Relaxed structures from a DFT study of Au on Zn's site in ZnO (P63mc)

They can include metastable forms and reference structures, such as a clean host or a free molecule. Learned potentials proposed many of the starting structures, and made any amorphous part.

A periodic cell (AuO36Zn35, charge +1), relaxed in r2SCAN:
72
Lattice="9.7064 0 0 4.8532 8.406 0 0 0 10.4233" pbc="T T T"
Au 9.285 1.624 0.336
O 6.556 1.876 1.945
O 12.994 7.538 1.943
O 3.321 1.891 1.962
O 4.877 4.681 1.963
O 8.121 4.684 1.968
O 11.392 4.726 1.962
O 6.505 7.483 1.966
O 9.733 7.483 1.968
O 9.924 1.99 2.207
Zn 4.918 0.941 2.587
Zn 3.263 3.746 2.618
Zn 6.496 3.759 2.586
Zn 4.888 6.544 2.583
Zn 8.115 6.547 2.616
Zn 11.368 6.585 2.589
Zn 1.797 0.897 2.667
Zn 8.149 0.967 2.663
Zn 9.771 3.903 2.671
O 1.671 0.93 4.617
O 4.87 0.947 4.558
O 8.124 0.951 4.598
O 3.252 3.743 4.593
O 6.501 3.759 4.556
O 9.733 3.779 4.62
O 4.889 6.548 4.555
O 8.109 6.548 4.587
O 11.343 6.543 4.561
Zn 6.474 1.899 5.171
Zn 9.773 1.902 5.181
Zn 4.881 4.683 5.194
Zn 8.104 4.688 5.242
Zn 6.495 7.472 5.239
Zn 9.732 7.487 5.197
Zn 12.972 7.455 5.169
Zn 3.275 1.885 5.25
Zn 11.36 4.693 5.254
O 6.416 1.879 7.138
O 12.925 7.416 7.136
O 3.205 1.855 7.223
O 9.698 1.859 7.155
O 11.3 4.647 7.226
O 4.842 4.662 7.173
O 8.085 4.658 7.213
O 6.46 7.471 7.211
O 9.704 7.47 7.177
Zn 8.056 0.913 7.568
Zn 1.579 0.936 7.841
Zn 4.832 0.923 7.812
Zn 3.234 3.732 7.818
Zn 6.456 3.732 7.801
Zn 9.689 3.694 7.841
Zn 4.843 6.525 7.8
Zn 8.087 6.535 7.803
Zn 11.304 6.523 7.81
O 7.908 0.828 9.516
O 1.589 0.901 9.813
O 4.812 0.929 9.794
O 3.222 3.727 9.792
O 6.457 3.733 9.784
O 9.663 3.726 9.814
O 4.846 6.526 9.782
O 8.092 6.538 9.783
O 11.301 6.502 9.793
Zn 3.186 1.869 10.419
Zn 6.41 1.881 10.382
Zn 11.3 4.624 10.42
Zn 4.836 4.66 10.415
Zn 8.066 4.687 10.413
Zn 6.476 7.442 10.413
Zn 12.923 7.41 10.381
Zn 9.702 7.467 10.419

A periodic cell (AuO36Zn35, charge +3), relaxed in r2SCAN:
72
Lattice="9.7064 0 0 4.8532 8.406 0 0 0 10.4233" pbc="T T T"
Zn 3.145 1.941 0.015
Zn 6.424 7.451 0.024
Zn 6.137 2.045 0.109
Zn 13.007 7.257 0.07
Au 9.316 2.723 0.69
O 8.31 4.374 1.777
O 4.931 4.604 1.946
O 11.378 4.671 1.932
O 9.717 7.423 1.95
O 3.169 1.825 1.95
O 6.44 1.785 1.967
O 6.501 7.378 1.962
O 12.977 7.442 1.97
O 9.601 1.825 2.449
Zn 1.615 0.828 2.63
Zn 4.769 0.874 2.621
Zn 3.283 3.703 2.591
Zn 6.547 3.676 2.592
Zn 4.874 6.462 2.624
Zn 8.137 6.484 2.566
Zn 11.34 6.531 2.615
Zn 7.948 0.804 2.765
Zn 9.941 3.89 2.951
O 3.227 3.715 4.55
O 6.487 3.715 4.537
O 8.096 6.478 4.506
O 1.623 0.886 4.587
O 4.812 0.903 4.567
O 4.857 6.492 4.571
O 11.321 6.509 4.567
O 8.015 0.875 4.724
O 9.724 3.767 4.803
Zn 9.702 1.824 5.115
Zn 3.215 1.862 5.204
Zn 6.38 1.872 5.201
Zn 4.853 4.626 5.191
Zn 6.486 7.419 5.174
Zn 9.701 7.437 5.188
Zn 12.951 7.37 5.221
Zn 8.039 4.675 5.267
Zn 11.415 4.694 5.306
O 9.673 1.877 7.126
O 6.44 7.465 7.145
O 3.189 1.873 7.185
O 6.424 1.858 7.211
O 4.81 4.638 7.16
O 8.017 4.702 7.218
O 12.936 7.437 7.219
O 9.694 7.485 7.153
O 11.315 4.696 7.25
Zn 8.066 0.917 7.391
Zn 1.564 0.928 7.65
Zn 9.667 3.735 7.664
Zn 4.791 0.925 7.777
Zn 3.206 3.725 7.818
Zn 6.42 3.727 7.764
Zn 4.86 6.494 7.756
Zn 8.075 6.585 7.752
Zn 11.282 6.564 7.809
O 9.579 4.03 9.615
O 1.505 0.937 9.709
O 4.874 6.513 9.743
O 8.065 6.724 9.737
O 4.747 0.996 9.768
O 6.417 3.748 9.757
O 3.153 3.769 9.801
O 11.34 6.673 9.789
O 9.796 1.079 10.13
Zn 7.892 4.901 10.218
Zn 4.783 4.669 10.41
Zn 11.281 4.781 10.367
Zn 9.705 7.547 10.416

A periodic cell (AuO36Zn35, charge -1), relaxed in r2SCAN:
72
Lattice="9.7064 0 0 4.8532 8.406 0 0 0 10.4233" pbc="T T T"
Zn 3.25 1.864 0.008
Zn 4.845 4.67 0.002
Zn 6.476 7.453 0.018
Au 10.208 1.574 0.425
O 3.269 1.86 2.008
O 6.426 1.876 1.968
O 4.837 4.666 1.979
O 8.046 4.683 1.97
O 11.326 4.673 1.977
O 6.487 7.431 2.015
O 9.718 7.455 1.969
O 12.936 7.455 1.976
O 9.56 1.941 2.36
Zn 1.637 0.913 2.626
Zn 4.855 0.903 2.607
Zn 7.967 0.883 2.63
Zn 3.222 3.728 2.597
Zn 6.453 3.728 2.603
Zn 9.679 3.847 2.63
Zn 4.842 6.529 2.595
Zn 8.111 6.528 2.609
Zn 11.328 6.527 2.606
O 1.628 0.927 4.599
O 4.858 0.915 4.581
O 8.034 0.909 4.609
O 3.232 3.747 4.573
O 6.464 3.736 4.581
O 9.702 3.792 4.611
O 4.838 6.529 4.571
O 8.107 6.536 4.582
O 11.321 6.538 4.582
Zn 9.67 1.887 5.109
Zn 3.258 1.881 5.181
Zn 6.451 1.877 5.239
Zn 4.849 4.67 5.218
Zn 8.07 4.679 5.243
Zn 11.335 4.68 5.24
Zn 6.47 7.444 5.174
Zn 9.716 7.468 5.245
Zn 12.939 7.462 5.233
O 3.258 1.877 7.138
O 9.675 1.871 7.09
O 6.459 7.416 7.131
O 6.448 1.866 7.193
O 4.833 4.662 7.187
O 8.06 4.662 7.196
O 11.319 4.664 7.196
O 9.699 7.46 7.211
O 12.937 7.457 7.19
Zn 1.59 0.925 7.607
Zn 4.839 0.927 7.841
Zn 8.098 0.943 7.832
Zn 3.215 3.719 7.826
Zn 6.449 3.724 7.827
Zn 9.686 3.696 7.835
Zn 4.842 6.53 7.827
Zn 8.07 6.525 7.839
Zn 11.324 6.527 7.848
O 1.854 0.784 9.502
O 7.981 0.882 9.737
O 9.696 3.857 9.736
O 4.858 0.926 9.807
O 3.246 3.726 9.795
O 6.445 3.743 9.794
O 4.86 6.525 9.796
O 8.087 6.527 9.804
O 11.344 6.524 9.811
Zn 6.5 1.872 10.407
Zn 8.094 4.634 10.407
Zn 11.307 4.636 10.407
Zn 9.72 7.454 10.401
Zn 12.961 7.504 10.408

A periodic cell (AuO36Zn35, atomic moments summing to 0.9 μB), relaxed in r2SCAN:
72
Lattice="9.7064 0 0 4.8532 8.406 0 0 0 10.4233" pbc="T T T"
Au 9.276 1.61 0.34
O 3.308 1.89 1.964
O 6.513 1.87 1.965
O 4.876 4.68 1.969
O 8.111 4.683 1.974
O 11.386 4.715 1.964
O 6.498 7.477 1.976
O 9.719 7.475 1.969
O 12.968 7.502 1.965
O 9.892 1.971 2.273
Zn 4.894 0.929 2.592
Zn 8.128 0.954 2.637
Zn 3.26 3.743 2.611
Zn 6.492 3.748 2.584
Zn 4.877 6.545 2.584
Zn 8.106 6.541 2.614
Zn 11.345 6.569 2.593
Zn 1.776 0.899 2.655
Zn 9.76 3.883 2.652
O 1.679 0.927 4.617
O 4.868 0.938 4.564
O 8.113 0.948 4.591
O 3.256 3.746 4.587
O 6.498 3.76 4.557
O 9.733 3.789 4.615
O 4.887 6.547 4.558
O 8.107 6.548 4.586
O 11.336 6.546 4.565
Zn 3.276 1.886 5.247
Zn 6.474 1.896 5.167
Zn 9.768 1.902 5.151
Zn 4.88 4.684 5.199
Zn 8.105 4.687 5.239
Zn 11.361 4.693 5.247
Zn 6.494 7.474 5.239
Zn 9.727 7.483 5.213
Zn 12.968 7.461 5.166
O 6.419 1.883 7.129
O 9.707 1.865 7.126
O 12.929 7.418 7.129
O 3.224 1.865 7.209
O 4.85 4.667 7.174
O 8.081 4.663 7.202
O 11.317 4.659 7.209
O 6.462 7.464 7.203
O 9.701 7.468 7.187
Zn 8.067 0.92 7.582
Zn 1.585 0.939 7.831
Zn 4.839 0.926 7.825
Zn 3.235 3.734 7.822
Zn 6.46 3.728 7.812
Zn 9.697 3.699 7.833
Zn 4.841 6.531 7.811
Zn 8.081 6.53 7.827
Zn 11.311 6.527 7.825
O 7.876 0.81 9.511
O 1.657 0.895 9.775
O 4.826 0.931 9.799
O 3.247 3.741 9.792
O 6.466 3.736 9.788
O 9.695 3.788 9.774
O 4.851 6.531 9.787
O 8.086 6.536 9.797
O 11.311 6.514 9.798
Zn 3.199 1.877 10.411
Zn 6.431 1.877 10.397
Zn 11.315 4.631 10.41
Zn 4.854 4.669 10.419
Zn 8.093 4.669 10.414
Zn 12.931 7.431 10.398
Zn 6.472 7.472 10.417
Zn 9.702 7.466 10.413

A periodic cell (AuO36Zn35, charge +2, atomic moments summing to 0.9 μB), relaxed in r2SCAN:
72
Lattice="9.7064 0 0 4.8532 8.406 0 0 0 10.4233" pbc="T T T"
Zn 4.777 4.575 -0.001
Zn 13.149 7.423 0.037
Zn 9.727 7.503 0.012
Zn 6.055 2.02 0.13
Zn 6.484 7.26 0.053
Au 9.615 2.599 0.539
O 3.132 1.831 1.932
O 11.294 4.72 1.946
O 6.408 1.839 1.987
O 4.808 4.61 1.961
O 8.034 4.69 1.972
O 6.433 7.414 1.982
O 9.691 7.485 1.974
O 12.953 7.484 1.956
O 9.639 1.799 2.392
Zn 4.751 0.922 2.642
Zn 3.163 3.707 2.586
Zn 6.44 3.73 2.635
Zn 4.816 6.471 2.629
Zn 8.087 6.552 2.621
Zn 11.318 6.582 2.611
Zn 1.612 0.828 2.676
Zn 7.951 0.868 2.721
Zn 9.678 3.913 2.748
O 3.211 3.72 4.548
O 1.639 0.894 4.631
O 4.838 0.944 4.595
O 6.462 3.708 4.589
O 4.838 6.499 4.585
O 8.102 6.541 4.571
O 11.336 6.575 4.569
O 8.043 0.915 4.685
O 9.712 3.81 4.653
Zn 9.717 1.891 5.062
Zn 3.228 1.879 5.221
Zn 4.832 4.628 5.202
Zn 8.042 4.694 5.215
Zn 11.368 4.725 5.214
Zn 6.466 7.42 5.192
Zn 12.958 7.437 5.249
Zn 9.708 7.475 5.215
Zn 6.43 1.871 5.268
O 9.758 1.93 7.063
O 3.229 1.863 7.204
O 4.839 4.604 7.173
O 8.044 4.673 7.171
O 11.367 4.742 7.175
O 6.477 7.41 7.153
O 9.72 7.476 7.188
O 13.001 7.483 7.246
O 6.503 1.82 7.288
Zn 1.601 0.888 7.588
Zn 8.203 0.963 7.555
Zn 9.721 3.784 7.64
Zn 4.829 0.917 7.815
Zn 3.205 3.727 7.808
Zn 6.466 3.723 7.802
Zn 4.89 6.463 7.78
Zn 8.109 6.529 7.789
Zn 11.341 6.587 7.821
O 1.349 0.648 9.608
O 9.716 4.071 9.572
O 9.572 0.807 9.78
O 4.661 0.963 9.799
O 3.132 3.697 9.793
O 6.461 3.704 9.79
O 4.896 6.386 9.756
O 8.132 6.581 9.767
O 11.438 6.757 9.802
Zn 2.992 1.861 10.412
Zn 8.015 4.745 10.402
Zn 11.363 4.861 10.383

A periodic cell (AuO36Zn35, atomic moments summing to 0.9 μB), relaxed in r2SCAN:
72
Lattice="9.7064 0 0 4.8532 8.406 0 0 0 10.4233" pbc="T T T"
Zn 11.364 4.749 0
Zn 7.962 4.716 0.055
Zn 6.466 7.306 0.056
O 3.273 1.852 1.962
O 6.498 1.866 1.959
O 9.763 1.888 2.036
O 4.839 4.654 1.962
O 8.063 4.672 2.006
O 11.338 4.694 1.963
O 6.472 7.433 2.006
O 9.718 7.465 1.957
O 12.96 7.485 1.958
Zn 8.148 0.96 2.549
Zn 1.639 0.917 2.571
Zn 4.892 0.92 2.593
Zn 3.217 3.717 2.598
Zn 6.446 3.719 2.612
Zn 9.712 3.746 2.569
Zn 4.832 6.515 2.61
Zn 8.117 6.54 2.619
Zn 11.345 6.56 2.596
O 8.114 0.936 4.546
O 1.657 0.918 4.561
O 4.885 0.931 4.566
O 3.244 3.726 4.569
O 6.475 3.736 4.579
O 9.727 3.763 4.558
O 4.863 6.522 4.575
O 8.121 6.543 4.582
O 11.349 6.549 4.571
Zn 9.742 1.881 5.122
Zn 3.267 1.859 5.191
Zn 6.505 1.866 5.191
Zn 4.857 4.661 5.206
Zn 8.1 4.673 5.182
Zn 11.347 4.684 5.189
Zn 6.487 7.457 5.178
Zn 9.735 7.477 5.212
Zn 12.969 7.486 5.192
O 9.738 1.857 7.109
O 6.47 7.414 7.148
O 3.26 1.839 7.169
O 6.492 1.857 7.162
O 4.84 4.643 7.177
O 8.067 4.661 7.153
O 11.328 4.668 7.169
O 9.716 7.457 7.187
O 12.957 7.461 7.162
Zn 1.644 0.871 7.727
Zn 9.691 3.744 7.732
Zn 4.885 0.919 7.809
Zn 8.119 0.927 7.77
Zn 3.221 3.705 7.783
Zn 6.463 3.72 7.795
Zn 4.851 6.509 7.798
Zn 8.093 6.519 7.812
Zn 11.343 6.535 7.807
O 1.873 0.648 9.725
O 8.135 0.951 9.721
O 9.608 4.058 9.736
O 4.945 0.937 9.781
O 3.211 3.704 9.765
O 6.438 3.73 9.771
O 4.841 6.489 9.777
O 8.122 6.534 9.78
O 11.383 6.59 9.779
Au 10.247 2.14 10.075
Zn 3.337 1.836 10.422
Zn 6.571 1.87 10.408
Zn 4.817 4.63 10.414
Zn 9.734 7.474 10.402
Zn 13.002 7.542 10.407

A periodic cell (AuO36Zn35, charge -1), relaxed in r2SCAN:
72
Lattice="9.7064 0 0 4.8532 8.406 0 0 0 10.4233" pbc="T T T"
Zn 3.327 1.878 0.026
Zn 6.569 1.852 0
Zn 4.882 4.67 0.049
Zn 11.402 4.712 0.028
Zn 12.995 7.531 0.002
Zn 7.995 4.707 0.083
Zn 6.472 7.349 0.086
O 3.283 1.851 2.003
O 6.488 1.856 1.984
O 4.874 4.656 2.02
O 8.089 4.663 2.038
O 11.36 4.676 2.004
O 6.493 7.426 2.041
O 12.96 7.442 1.984
O 9.726 7.457 1.98
O 9.741 1.85 2.18
Zn 1.645 0.917 2.593
Zn 4.892 0.911 2.618
Zn 8.126 0.919 2.558
Zn 3.247 3.714 2.626
Zn 6.481 3.701 2.638
Zn 9.735 3.713 2.578
Zn 4.851 6.524 2.639
Zn 8.13 6.528 2.648
Zn 11.342 6.538 2.622
O 1.682 0.908 4.594
O 4.887 0.919 4.594
O 8.086 0.906 4.564
O 3.267 3.729 4.599
O 6.486 3.725 4.606
O 9.737 3.765 4.585
O 4.871 6.52 4.607
O 8.129 6.537 4.613
O 11.345 6.541 4.597
Zn 9.732 1.858 5.089
Zn 3.276 1.861 5.222
Zn 6.51 1.852 5.225
Zn 8.114 4.662 5.208
Zn 11.355 4.672 5.215
Zn 6.496 7.459 5.211
Zn 12.967 7.475 5.229
Zn 4.878 4.66 5.251
Zn 9.739 7.472 5.258
O 9.712 1.844 7.065
O 3.262 1.854 7.193
O 6.486 1.855 7.19
O 4.867 4.65 7.216
O 8.084 4.66 7.175
O 11.35 4.662 7.188
O 6.483 7.433 7.177
O 12.963 7.446 7.192
O 9.722 7.455 7.226
Zn 1.616 0.911 7.764
Zn 4.877 0.924 7.844
Zn 8.13 0.926 7.829
Zn 3.241 3.714 7.84
Zn 6.489 3.713 7.834
Zn 9.713 3.708 7.758
Zn 4.868 6.521 7.835
Zn 8.095 6.514 7.847
Zn 11.349 6.523 7.846
O 1.915 0.654 9.732
O 8.075 0.902 9.748
O 9.633 4.125 9.728
O 4.92 0.936 9.81
O 6.465 3.727 9.808
O 3.31 3.754 9.807
O 4.863 6.508 9.808
O 8.112 6.536 9.813
O 11.377 6.563 9.812
Au 10.35 2.233 10.014
Zn 9.736 7.469 10.412

A periodic cell (AuO70Zn69, charge +1), relaxed in r2SCAN:
140
Lattice="9.7064 5.604 -5.2116 3.2355 11.208 5.2116 11.3242 -2.802 5.2116" pbc="T T T"
O 8.106 4.709 -3.267
O 11.335 4.673 -3.221
O 9.894 7.578 -2.97
Zn 9.717 3.741 -2.601
Zn 6.481 3.75 -2.617
Zn 8.112 6.548 -2.547
Zn 11.481 6.493 -2.527
O 1.597 0.906 -0.601
O 6.479 3.75 -0.645
O 9.708 3.739 -0.627
O 12.939 3.724 -0.62
O 16.154 3.724 -0.646
O 8.109 6.547 -0.613
O 11.36 6.529 -0.571
O 14.573 6.537 -0.63
O 12.953 9.344 -0.622
O 9.718 9.374 -0.568
O 11.335 12.151 -0.631
Zn 17.738 4.682 -0.051
Zn 3.204 1.864 0.005
Zn 6.466 1.88 -0.012
Zn 9.707 1.868 0.01
Zn 12.935 1.861 0.019
Zn 4.854 4.668 -0.009
Zn 8.095 4.667 0.011
Zn 11.327 4.654 0.026
Zn 14.543 4.676 -0.002
Zn 6.473 7.475 0.011
Zn 9.741 7.491 0.01
Zn 12.978 7.489 0.026
Zn 16.181 7.486 -0.007
Zn 8.077 10.281 0.029
Zn 11.358 10.295 0.027
Zn 14.574 10.278 0.003
Zn 12.962 13.069 -0.006
Au 20.607 4.43 0.363
O 17.84 4.663 1.946
O 4.842 -0.934 1.973
O 3.291 1.883 1.977
O 6.491 1.88 1.965
O 9.727 1.858 1.987
O 12.93 1.852 2.001
O 16.182 1.868 1.965
O 1.66 4.707 1.976
O 4.867 4.676 1.965
O 8.101 4.674 1.978
O 11.332 4.657 1.996
O 14.574 4.657 1.977
O 6.481 7.479 1.978
O 9.716 7.476 1.98
O 12.957 7.47 1.998
O 16.195 7.46 1.97
O 19.423 7.476 1.991
O 8.082 10.285 1.997
O 11.332 10.286 1.998
O 14.562 10.271 1.983
O 17.79 10.271 1.973
O 9.703 13.092 1.976
O 12.943 13.092 1.97
O 16.176 13.067 1.974
Zn 4.898 0.928 2.601
Zn 8.1 0.936 2.584
Zn 11.327 0.9 2.641
Zn 14.568 0.937 2.609
Zn 3.258 3.746 2.612
Zn 6.479 3.744 2.594
Zn 9.708 3.726 2.608
Zn 12.953 3.726 2.612
Zn 16.197 3.732 2.593
Zn 4.866 6.539 2.595
Zn 8.099 6.543 2.601
Zn 11.329 6.532 2.599
Zn 14.577 6.528 2.599
Zn 17.808 6.54 2.612
Zn 6.464 9.345 2.61
Zn 9.705 9.345 2.6
Zn 12.944 9.34 2.615
Zn 16.18 9.33 2.603
Zn 19.402 9.356 2.615
Zn 14.555 12.144 2.603
Zn 17.787 12.133 2.611
Zn 8.087 12.155 2.612
Zn 11.325 12.16 2.6
Zn 16.189 14.921 2.613
Zn 21.073 6.692 2.688
O 9.543 -1.966 4.309
O 8.09 0.935 4.571
O 11.287 0.93 4.613
O 14.554 0.93 4.587
O 6.475 3.739 4.574
O 9.699 3.738 4.585
O 12.942 3.712 4.591
O 16.195 3.733 4.566
O 4.861 6.534 4.574
O 8.089 6.536 4.577
O 11.311 6.521 4.574
O 14.575 6.521 4.573
O 17.799 6.534 4.584
O 3.238 9.337 4.569
O 6.469 9.33 4.587
O 9.688 9.334 4.574
O 12.935 9.334 4.598
O 16.183 9.33 4.578
O 19.404 9.34 4.591
O 14.556 12.146 4.579
O 17.782 12.131 4.591
O 21.012 12.122 4.565
O 8.071 12.152 4.592
O 11.32 12.163 4.573
Zn 12.923 1.839 5.216
Zn 9.689 1.889 5.223
Zn 8.085 4.677 5.207
Zn 11.324 4.66 5.205
Zn 14.568 4.655 5.199
Zn 12.943 7.438 5.16
Zn 6.476 7.463 5.208
Zn 9.703 7.469 5.203
Zn 16.178 7.469 5.221
Zn 4.863 10.249 5.222
Zn 8.081 10.277 5.205
Zn 11.297 10.291 5.161
Zn 14.573 10.278 5.174
Zn 17.788 10.268 5.231
Zn 21.031 10.251 5.21
Zn 22.632 13.016 5.16
Zn 19.399 13.064 5.197
O 12.936 7.423 7.135
O 11.281 10.292 7.136
O 11.32 4.656 7.184
O 14.581 4.678 7.174
O 9.695 7.463 7.184
O 16.179 7.493 7.196
O 14.562 10.275 7.156
O 17.776 10.271 7.212
Zn 12.92 9.325 7.577
Zn 12.962 3.773 7.813
Zn 11.313 6.527 7.791
Zn 14.569 6.543 7.795
Zn 9.694 9.331 7.792
Zn 16.152 9.357 7.852

A periodic cell (AuO70Zn69, charge -1), relaxed in r2SCAN:
140
Lattice="9.7064 5.604 -5.2116 3.2355 11.208 5.2116 11.3242 -2.802 5.2116" pbc="T T T"
O 11.36 4.622 -3.211
O 8.076 4.651 -3.229
O 9.571 7.546 -2.855
Zn 6.462 3.718 -2.609
Zn 9.709 3.744 -2.613
Zn 7.969 6.496 -2.574
Zn 11.359 6.513 -2.585
O 6.472 3.729 -0.629
O 9.707 3.739 -0.633
O 12.939 3.728 -0.626
O 16.15 3.738 -0.634
O 8.048 6.514 -0.582
O 11.333 6.524 -0.614
O 14.559 6.531 -0.625
O 12.934 9.337 -0.637
O 9.704 9.381 -0.581
O 11.328 12.145 -0.638
Zn 9.69 7.477 -0.074
Zn 3.269 1.867 0.008
Zn 6.497 1.863 -0.002
Zn 9.726 1.871 -0.012
Zn 12.952 1.861 0
Zn 4.859 4.672 -0.005
Zn 8.09 4.652 0.016
Zn 11.327 4.66 0.008
Zn 14.552 4.663 0.005
Zn 17.81 4.67 -0.021
Zn 6.455 7.479 0.014
Zn 12.942 7.47 -0.013
Zn 16.177 7.471 -0.014
Zn 8.072 10.289 0.008
Zn 11.336 10.288 0.007
Zn 14.549 10.27 -0.024
Zn 12.941 13.082 -0.02
O 9.713 1.866 1.949
O 9.702 7.472 1.935
O 4.874 -0.951 1.968
O 3.295 1.855 2.002
O 6.496 1.865 1.975
O 12.949 1.857 1.961
O 16.176 1.865 1.98
O 1.626 4.691 1.987
O 4.854 4.67 1.975
O 8.088 4.661 1.99
O 11.313 4.66 1.982
O 14.524 4.661 1.978
O 17.734 4.672 1.967
O 6.467 7.474 1.987
O 12.929 7.468 1.962
O 16.164 7.472 1.967
O 19.382 7.513 1.966
O 8.074 10.276 1.983
O 11.32 10.278 1.98
O 14.548 10.277 1.956
O 17.781 10.291 1.96
O 9.7 13.063 1.972
O 12.935 13.081 1.96
O 16.186 13.062 1.957
Zn 4.897 0.909 2.608
Zn 8.117 0.922 2.599
Zn 11.325 0.905 2.625
Zn 14.554 0.922 2.604
Zn 3.229 3.727 2.589
Zn 6.468 3.729 2.599
Zn 9.704 3.713 2.616
Zn 12.917 3.71 2.622
Zn 16.137 3.732 2.606
Zn 4.849 6.538 2.595
Zn 8.096 6.539 2.581
Zn 11.303 6.536 2.585
Zn 14.545 6.529 2.58
Zn 17.796 6.535 2.577
Zn 21.009 6.654 2.64
Zn 6.454 9.347 2.608
Zn 9.697 9.328 2.583
Zn 12.934 9.332 2.582
Zn 16.17 9.343 2.569
Zn 19.408 9.374 2.581
Zn 8.072 12.144 2.608
Zn 11.323 12.146 2.599
Zn 14.557 12.151 2.572
Zn 17.812 12.155 2.586
Zn 16.212 14.917 2.612
O 5.12 11.988 4.304
O 9.581 -1.928 4.517
O 11.32 1.073 4.527
O 16.183 9.346 4.549
O 14.572 12.154 4.544
O 8.075 0.944 4.573
O 14.577 0.932 4.581
O 6.462 3.738 4.577
O 12.953 3.748 4.593
O 16.171 3.738 4.585
O 9.691 3.757 4.584
O 4.851 6.534 4.575
O 8.096 6.54 4.562
O 11.323 6.537 4.563
O 14.553 6.537 4.551
O 17.807 6.53 4.558
O 3.243 9.335 4.567
O 6.487 9.313 4.581
O 9.711 9.334 4.561
O 12.936 9.334 4.551
O 19.419 9.34 4.556
O 8.13 12.136 4.582
O 11.345 12.143 4.569
O 21.032 12.123 4.586
O 17.81 12.164 4.557
Zn 16.177 7.461 5.142
Zn 14.548 10.284 5.146
Zn 17.809 10.295 5.15
Zn 12.928 1.846 5.206
Zn 9.717 1.853 5.193
Zn 8.084 4.677 5.191
Zn 11.321 4.664 5.198
Zn 14.557 4.679 5.207
Zn 6.478 7.458 5.194
Zn 9.712 7.471 5.199
Zn 12.942 7.471 5.193
Zn 4.863 10.246 5.223
Zn 8.093 10.267 5.199
Zn 11.327 10.273 5.191
Zn 21.032 10.268 5.207
Zn 19.436 13.087 5.211
Zn 22.662 13.109 5.202
Au 11.838 -1.231 5.639
O 16.18 7.438 7.107
O 14.547 10.283 7.109
O 17.827 10.293 7.115
O 11.328 4.689 7.179
O 14.566 4.682 7.185
O 9.724 7.474 7.174
O 12.951 7.474 7.157
O 11.327 10.279 7.154
Zn 16.173 9.343 7.62
Zn 12.945 3.759 7.806
Zn 11.346 6.557 7.824
Zn 14.565 6.56 7.802
Zn 9.738 9.337 7.819
Zn 12.963 9.356 7.825
